Trigonal NaCr3Al4O12 from first principles

The starting structure is that of NaV4Mn3O12 (R-3), with Mn replaced by Cr, and V replaced by Al.

VASP relaxed the atoms and the lattice in PBE+U, with PBE PAW potentials (O, Na_pv, Al, Cr_pv), a 520 eV cutoff, Gaussian smearing of 0.05 eV, U = 3.7 eV on Cr d and 5×5×5 k-points along the computed cell's own vectors. r2SCAN was run once at that geometry, with no U, from the same starting spins. Its potential for Cr has the 3p shell in the core. The spins are collinear and spin–orbit coupling is left out, so no moment has an orbital part. An atom's moment is the part within a sphere round it, so the atoms' moments needn't add up to the cell's. In a test, such moments on V to Ni lay typically 0.2 to 0.4 μB from measured ordered moments. In a test, a search of spin orders like the one below ended with antiparallel spins for three in four known antiferromagnets, and with parallel ones for seven in eight ferromagnets.

Computing times, on virtual CPUs of a shared Intel Xeon server
Method | k-points | Work | Runs | Total CPU time
PBE+U (VASP) | 5×5×5 | 1 cell of 20 atoms, relaxed | 6 | 2.9 h
r2SCAN (VASP) | 5×5×5 | 1 cell of 20 atoms, fixed geometry | 1 | 24 min
A total includes any relaxation, mostly from another method's geometry, and further runs for band edges, spin states, other properties or references, whose cells and meshes can differ.

A machine-learned potential finds that the relaxed structure, once disturbed, distorts and gains about 51 meV per atom or more. In a metal, r2SCAN tends to overstate moments. The PBE+U formation energy is against the pure elements, each relaxed by the same method but with no U on Cr. It includes the fitted corrections of Wang et al. (2021) that the Materials Project uses: −0.687 eV for each O and −1.999 eV for each Cr. In a test on known compounds, such values lay typically 0.05 eV per atom from measured enthalpies, and over 0.18 in one case of ten. It doesn't show whether the crystal is stable against other compounds.

Property | Method and value
Net spin moment of the 20-atom cell | PBE+U gives 7.00 μB, r2SCAN gives 7.00 μB
Formation energy | PBE+U gives −2.603 eV/atom
Volume | PBE+U gives 9.42 Å³ per atom

In PBE+U the state given has parallel spins, and no gap or one of under 0.1 eV. Its spins started with sizes of 4 μB on Cr. The crystal was first relaxed from a start with parallel spins, and one other pattern of signs was then tried at that geometry. The first state is the one given. The other had antiparallel spins that don't cancel, with a net moment of 2.98 μB for this cell, and lay 39 meV per atom of Cr above it. An order that wasn't tried may lie lower. The relaxation kept the symmetry of the atoms and their starting spins. Any distortions of under 0.02 Å were then averaged out.

The crystal is trigonal (R-3). Its 20-atom cell in extended XYZ format, in Å:
20
Lattice="5.184 2.993 2.0236 -5.184 2.993 2.0236 0 -5.9859 2.0236" pbc="T T T"
O -1.076 1.346 2.126
O 0.938 -3.687 2.551
O -0.938 3.687 3.52
O 1.076 -1.346 3.945
O -0.627 -1.605 2.126
O 2.723 2.656 2.551
O -2.723 -2.656 3.52
O 0.627 1.605 3.945
O 1.704 0.259 2.126
O -3.662 1.031 2.551
O 3.662 -1.031 3.52
O -1.704 -0.259 3.945
Na 0 0 0
Al 0 0 3.035
Al -2.592 1.496 1.012
Al 2.592 1.496 1.012
Al 0 -2.993 1.012
Cr 0 2.993 2.024
Cr -2.592 -1.496 2.024
Cr 2.592 -1.496 2.024

Spin moments in μB, in the same order of atoms:
PBE+U: −0.09 −0.12 −0.12 −0.09 −0.09 −0.12 −0.12 −0.09 −0.09 −0.12 −0.12 −0.09 0.00 0.01 0.01 0.01 0.01 2.73 2.73 2.73
r2SCAN: −0.07 −0.08 −0.08 −0.07 −0.07 −0.08 −0.08 −0.07 −0.07 −0.08 −0.08 −0.07 0.00 0.01 0.01 0.01 0.01 2.57 2.57 2.57